Relaxed structures: Ta2H

In Ta2H, every Ta atom was replaced by V or Nb. Each began in the structure of Ta2H, and the atoms and the lattice relaxed within its symmetry.

Ta2H (C222), relaxed in r2SCAN (our DFT code):
{"group": "C222", "cell": {"a": 3.427, "b": 4.742, "c": 4.763}, "sites": [["H", "2a", 0, 0, 0], ["Ta", "4k", 0.25, 0.25, 0.2639]]}

Ta2H (C222), relaxed in PBEsol (our DFT code):
{"group": "C222", "cell": {"a": 3.38, "b": 4.736, "c": 4.751}, "sites": [["H", "2a", 0, 0, 0], ["Ta", "4k", 0.25, 0.25, 0.2644]]}

Ta2H (C222), relaxed in SOGGA (VASP):
{"group": "C222", "cell": {"a": 3.369, "b": 4.733, "c": 4.748}, "sites": [["H", "2a", 0, 0, 0], ["Ta", "4k", 0.25, 0.25, 0.2641]]}

Ta2H (C222), relaxed in LDA (Quantum ESPRESSO):
{"group": "C222", "cell": {"a": 3.348, "b": 4.704, "c": 4.723}, "sites": [["H", "2a", 0, 0, 0], ["Ta", "4k", 0.25, 0.25, 0.2647]]}

Ta2H (C222), relaxed in SCAN (VASP):
{"group": "C222", "cell": {"a": 3.386, "b": 4.727, "c": 4.739}, "sites": [["H", "2a", 0, 0, 0], ["Ta", "4k", 0.25, 0.25, 0.2647]]}

Ta2H (C222), relaxed in HSE06 (our DFT code):
{"group": "C222", "cell": {"a": 3.438, "b": 4.733, "c": 4.75}, "sites": [["H", "2a", 0, 0, 0], ["Ta", "4k", 0.25, 0.25, 0.2642]]}

Ta2H (C222), relaxed in vdW-DF-cx (SIESTA):
{"group": "C222", "cell": {"a": 3.389, "b": 4.742, "c": 4.761}, "sites": [["H", "2a", 0, 0, 0], ["Ta", "4k", 0.25, 0.25, 0.2648]]}

V2H (C222), relaxed in PBEsol (our DFT code):
{"group": "C222", "cell": {"a": 3.034, "b": 4.331, "c": 4.337}, "sites": [["H", "2a", 0, 0, 0], ["V", "4k", 0.25, 0.25, 0.2704]]}

V2H (C222), relaxed in SOGGA (VASP):
{"group": "C222", "cell": {"a": 3.026, "b": 4.328, "c": 4.334}, "sites": [["H", "2a", 0, 0, 0], ["V", "4k", 0.25, 0.25, 0.2699]]}

V2H (C222), relaxed in LDA (Quantum ESPRESSO):
{"group": "C222", "cell": {"a": 3.0, "b": 4.299, "c": 4.299}, "sites": [["H", "2a", 0, 0, 0], ["V", "4k", 0.25, 0.25, 0.2714]]}

V2H (C222), relaxed in SCAN (VASP):
{"group": "C222", "cell": {"a": 3.074, "b": 4.356, "c": 4.318}, "sites": [["H", "2a", 0, 0, 0], ["V", "4k", 0.25, 0.25, 0.2709]]}

V2H (C222), relaxed in HSE06 (our DFT code):
{"group": "C222", "cell": {"a": 3.049, "b": 4.34, "c": 4.309}, "sites": [["H", "2a", 0, 0, 0], ["V", "4k", 0.25, 0.25, 0.2708]]}

Nb2H (C222), relaxed in PBEsol (our DFT code):
{"group": "C222", "cell": {"a": 3.349, "b": 4.782, "c": 4.766}, "sites": [["H", "2a", 0, 0, 0], ["Nb", "4k", 0.25, 0.25, 0.2647]]}

Nb2H (C222), relaxed in SOGGA (VASP):
{"group": "C222", "cell": {"a": 3.334, "b": 4.768, "c": 4.758}, "sites": [["H", "2a", 0, 0, 0], ["Nb", "4k", 0.25, 0.25, 0.2643]]}

Nb2H (C222), relaxed in LDA (Quantum ESPRESSO):
{"group": "C222", "cell": {"a": 3.322, "b": 4.745, "c": 4.744}, "sites": [["H", "2a", 0, 0, 0], ["Nb", "4k", 0.25, 0.25, 0.2648]]}

Nb2H (C222), relaxed in SCAN (VASP):
{"group": "C222", "cell": {"a": 3.383, "b": 4.809, "c": 4.771}, "sites": [["H", "2a", 0, 0, 0], ["Nb", "4k", 0.25, 0.25, 0.2643]]}

Nb2H (C222), relaxed in HSE06 (our DFT code):
{"group": "C222", "cell": {"a": 3.382, "b": 4.793, "c": 4.767}, "sites": [["H", "2a", 0, 0, 0], ["Nb", "4k", 0.25, 0.25, 0.2652]]}

Nb2H (C222), relaxed in vdW-DF-cx (SIESTA):
{"group": "C222", "cell": {"a": 3.358, "b": 4.783, "c": 4.782}, "sites": [["H", "2a", 0, 0, 0], ["Nb", "4k", 0.25, 0.25, 0.2654]]}

V2H (C222), held on the lattice of Ta2H, relaxed in r2SCAN (our DFT code):
{"group": "C222", "cell": {"a": 3.426, "b": 4.741, "c": 4.764}, "sites": [["H", "2a", 0, 0, 0], ["V", "4k", 0.25, 0.25, 0.2823]]}

V2H (C222), held on the lattice of Ta2H, relaxed in PBEsol (our DFT code):
{"group": "C222", "cell": {"a": 3.38, "b": 4.736, "c": 4.751}, "sites": [["H", "2a", 0, 0, 0], ["V", "4k", 0.25, 0.25, 0.2827]]}

V2H (C222), held on the lattice of Ta2H, relaxed in SOGGA (VASP):
{"group": "C222", "cell": {"a": 3.369, "b": 4.734, "c": 4.748}, "sites": [["H", "2a", 0, 0, 0], ["V", "4k", 0.25, 0.25, 0.2799]]}

V2H (C222), held on the lattice of Ta2H, relaxed in LDA (Quantum ESPRESSO):
{"group": "C222", "cell": {"a": 3.346, "b": 4.706, "c": 4.725}, "sites": [["H", "2a", 0, 0, 0], ["V", "4k", 0.25, 0.25, 0.2852]]}

V2H (C222), held on the lattice of Ta2H, relaxed in SCAN (VASP):
{"group": "C222", "cell": {"a": 3.384, "b": 4.728, "c": 4.74}, "sites": [["H", "2a", 0, 0, 0], ["V", "4k", 0.25, 0.25, 0.2794]]}

V2H (C222), held on the lattice of Ta2H, relaxed in HSE06 (our DFT code):
{"group": "C222", "cell": {"a": 3.437, "b": 4.734, "c": 4.751}, "sites": [["H", "2a", 0, 0, 0], ["V", "4k", 0.25, 0.25, 0.2981]]}
